Monoclinic HfTiSi6O16 from first principles

This crystal was modelled from GeSi3O8 (C2; itself made from SiO2 by substitution) by replacing Ge by Ti, then replacing 50% of the Ti by Hf in an ordered pattern.

How was it computed?
PBEsol: plane-wave DFT (Quantum ESPRESSO), gave the structure
MACE-MPA-0: machine-learned potential, relaxed for itself
r2SCAN: meta-GGA DFT (VASP), at the PBEsol geometry

Computing times, on virtual CPUs of a shared server
Method | k-points | One run
PBEsol (Quantum ESPRESSO) | 3×3×3 | 3.4 min on 8 CPUs
r2SCAN (VASP) | 3×3×3 | not given
MACE-MPA-0 | n/a | under 1 s on 1 CPU
One run is the wall time to compute the 24-atom cell from scratch, at fixed geometry with those k-points, plus any analysis of its bands, orbitals and charges, which differs between methods.

Where are the atoms?
data_HfTiSi6O16
_symmetry_space_group_name_H-M 'C2'
_symmetry_Int_Tables_number 5
_cell_length_a 16.735
_cell_length_b 7.538
_cell_length_c 7.49
_cell_angle_alpha 90
_cell_angle_beta 116.5
_cell_angle_gamma 90
loop_
_atom_site_label
_atom_site_fract_x
_atom_site_fract_y
_atom_site_fract_z
O1 0.1854 0.8562 0.0846
O2 0.1818 0.3266 0.5514
O3 0.398 0.1385 0.4771
O4 0.0945 0.1548 0.0262
O5 0.0398 0.4204 0.2216
O6 0.4536 0.4208 0.2627
O7 0.3055 0.0797 0.6835
O8 0.3043 0.6035 0.1588
Si1 0.2494 0.2188 0.7481
Si2 0.3683 0.5081 0.0774
Si3 0.1317 0.4919 0.406
Hf1 0 0.776 0.5
Ti1 0 0.2853 0

What does the calculation predict?
Method | Band gap (eV) | Formation energy (eV/atom) | Volume per atom (Å³) | Bulk modulus (GPa)
PBEsol | 4.51 | −2.934 | 17.61 | n/a
MACE-MPA-0 | n/a | −3.043 | 16.96 | 18
r2SCAN | 5.02 | n/a | n/a | n/a

In PBEsol the gap is nearly direct in this ordered cell; the valence edge is mainly O p; the conduction edge is mainly Ti d.

What is known of its stability?
At 0 K, MACE-MPA-0 finds no imaginary vibration at the zone centre.